Magnetic moments of V3Fe3B (Fd-3m)

The starting structure is that of Mo3Mn3C (Fd-3m), with Mo replaced by V, C replaced by B, and Mn replaced by Fe.

Method
VASP relaxed the atoms and the lattice in PBE, with PBE PAW potentials (B, V_pv, Fe_pv), a 520 eV cutoff, Gaussian smearing of 0.1 eV and 4×4×4 k-points along the computed cell's own vectors. The spins are collinear and spin–orbit coupling is left out, so no moment has an orbital part. An atom's moment is the part within a sphere round it, so the atoms' moments needn't add up to the cell's. In a test, such moments on V to Ni lay typically 0.2 to 0.4 μB from measured ordered moments.

Computing times, on virtual CPUs of a shared Intel Xeon server
Method | k-points | Work | Runs | Total CPU time
PBE (VASP) | 4×4×4 | 1 cell of 28 atoms, relaxed | 3 | 2.1 h
A total includes any relaxation, mostly from another method's geometry, and further runs for band edges, spin states, other properties or references, whose cells and meshes can differ.

The PBE formation energy is against the pure elements, each relaxed by the same method, and has no fitted corrections. In a test on known compounds, such values lay typically 0.05 eV per atom from measured enthalpies, and over 0.18 in one case of ten. It doesn't show whether the crystal is stable against other compounds.

Results
Net spin moment of the 28-atom cell: PBE gives 14.49 μB
Formation energy: PBE gives −0.143 eV/atom
Volume: PBE gives 11.56 Å³ per atom

In PBE the state given has antiparallel spins that don't cancel, and no gap or one of under 0.1 eV. Its spins started with sizes of 2.5 μB on V and 3 μB on Fe. The crystal was relaxed from a start with parallel spins. No other order was tried, so the true one is left open. The relaxation kept the symmetry of the atoms and their starting spins. Any distortions of under 0.02 Å were then averaged out.

Structure
The crystal is cubic (Fd-3m). Its 28-atom cell in JSON:
{"lattice_angstrom": [[0.0, 5.449, 5.449], [5.449, 0.0, 5.449], [5.449, 5.449, 0.0]], "species": ["B", "B", "B", "B", "V", "V", "V", "V", "V", "V", "V", "V", "V", "V", "V", "V", "Fe", "Fe", "Fe", "Fe", "Fe", "Fe", "Fe", "Fe", "Fe", "Fe", "Fe", "Fe"], "fractional": [[0.625, 0.625, 0.125], [0.125, 0.625, 0.625], [0.625, 0.125, 0.625], [0.625, 0.625, 0.625], [0.5525, 0.5525, 0.9475], [0.9475, 0.9475, 0.5525], [0.6975, 0.6975, 0.3025], [0.3025, 0.6975, 0.6975], [0.6975, 0.3025, 0.3025], [0.3025, 0.3025, 0.6975], [0.5525, 0.9475, 0.5525], [0.3025, 0.6975, 0.3025], [0.9475, 0.5525, 0.9475], [0.9475, 0.5525, 0.5525], [0.6975, 0.3025, 0.6975], [0.5525, 0.9475, 0.9475], [0.125, 0.125, 0.625], [0.2522, 0.9159, 0.9159], [0.9159, 0.2522, 0.9159], [0.3341, 0.3341, 0.3341], [0.3341, 0.9978, 0.3341], [0.3341, 0.3341, 0.9978], [0.9978, 0.3341, 0.3341], [0.9159, 0.9159, 0.9159], [0.125, 0.625, 0.125], [0.625, 0.125, 0.125], [0.125, 0.125, 0.125], [0.9159, 0.9159, 0.2522]]}

Spin moments in μB, in the same order of atoms:
PBE: 0.03 0.03 0.03 0.03 −0.37 −0.37 −0.37 −0.37 −0.37 −0.37 −0.37 −0.37 −0.37 −0.37 −0.37 −0.37 1.67 1.62 1.62 1.62 1.62 1.62 1.62 1.62 1.67 1.67 1.67 1.62